Relaxed structures: ZrCl4

In ZrCl4, one Cl atom in 24 (2-fold site) was replaced by S or I. All runs used one cell of 30 atoms, in which the atoms and the lattice relaxed.

ZrCl4 (P-1), relaxed in PBE+D3(BJ) (VASP):
{"group": "P-1", "cell": {"a": 6.208, "b": 6.325, "c": 7.407, "alpha": 90.0, "beta": 90.0, "gamma": 108.68}, "sites": [["Cl", "2i", 0.0038, 0.2702, 0.3916], ["Cl", "2i", 0.0168, 0.2435, 0.866], ["Cl", "2i", 0.4833, 0.7565, 0.866], ["Cl", "2i", 0.4962, 0.7298, 0.3916], ["Zr", "2i", 0.25, 0.5, 0.6665]]}

S substituting for Cl (2-fold site) in ZrCl4 (P-1), 1 in 24, spin-polarized, relaxed in PBE+D3(BJ) (VASP):
30
Lattice="1.9978 7.37 -5.8987 6.3162 -7.3376 -0.0573 -4.4008 -7.3769 -5.8367" pbc="T T T"
Zr 0.25 -4.912 -10.289
Cl 1.394 -6.397 -8.918
Cl -1.702 -4.479 -8.791
S 4.609 -4.43 -8.831
Cl 1.22 -2.874 -8.844
Cl 1.315 0.985 -8.832
Cl -1.895 -0.976 -8.694
Zr 5.686 -2.464 -7.404
Zr -0.72 -2.454 -7.329
Cl 6.84 -0.934 -6.054
Cl 0.416 -8.325 -5.958
Cl 0.438 -0.965 -5.971
Cl 0.226 -11.846 -5.867
Cl 3.626 -10.209 -5.883
Cl 3.444 -6.319 -5.854
Cl 0.269 -4.458 -5.9
Cl 0.268 2.843 -5.923
Cl 3.7 4.508 -5.895
Cl -2.821 -6.387 -5.818
Cl 3.728 -2.79 -5.832
Cl 3.503 0.997 -5.846
Zr 4.609 -4.865 -4.456
Zr -1.714 -4.9 -4.407
Cl 5.779 -6.37 -3.12
Cl 2.42 -8.5 -2.959
Cl -0.671 -2.873 -2.956
Cl 5.624 -2.883 -2.969
Cl 2.678 -4.48 -2.929
Cl 2.514 -0.974 -2.877
Zr 3.663 -2.438 -1.486

I substituting for Cl (2-fold site) in ZrCl4 (P-1), 1 in 24, relaxed in PBE+D3(BJ) (VASP):
30
Lattice="2.0063 7.3956 -5.9277 6.4172 -7.4038 -0.0834 -4.4478 -7.4431 -5.9264" pbc="T T T"
Zr 0.17 -4.981 -10.427
Cl 1.282 -6.5 -9.054
Cl 1.569 0.957 -9.089
Cl 1.186 -2.928 -9.01
I 4.47 -4.716 -8.947
Cl -1.736 -4.521 -8.892
Cl -1.942 -1.044 -8.833
Zr -0.722 -2.474 -7.462
Zr 5.745 -2.454 -7.426
Cl 0.455 -8.498 -6.061
Cl 0.431 -0.95 -6.136
Cl 6.966 -0.998 -6.074
Cl 0.142 -12.012 -5.998
Cl 3.779 -10.33 -6.014
Cl 0.331 -4.454 -6.016
Cl 3.719 4.505 -5.962
Cl -2.727 -6.467 -5.934
Cl 3.807 -2.837 -5.874
Cl 3.44 1.003 -5.872
Cl 0.265 2.9 -5.884
Cl 3.523 -6.4 -5.802
Zr -1.619 -4.977 -4.531
Zr 4.728 -4.922 -4.462
Cl 5.9 -6.42 -3.123
Cl 2.75 -4.509 -2.983
Cl -0.782 -2.942 -2.979
Cl 5.686 -2.927 -2.973
Cl 2.546 -1.023 -2.89
Cl 2.574 -8.354 -2.846
Zr 3.7 -2.498 -1.509
